Relaxed structures: Ca6AuAl

In Ca6AuAl, every Al atom was replaced by Mg, Ga or In. Each began in the structure of Ca6AuAl, and the atoms and the lattice relaxed within its symmetry.

Ca6AuMg (C2/m), held on the lattice of Ca6AuAl, relaxed in PBE (VASP):
{"group": "C2/m", "cell": {"a": 12.669, "b": 5.655, "c": 7.867, "beta": 107.92}, "sites": [["Au", "2c", 0, 0, 0.5], ["Ca", "4i", 0.0054, 0.5, 0.733], ["Ca", "4i", 0.1974, 0, 0.3665], ["Ca", "4i", 0.2151, 0, 0.845], ["Mg", "2a", 0, 0, 0]]}
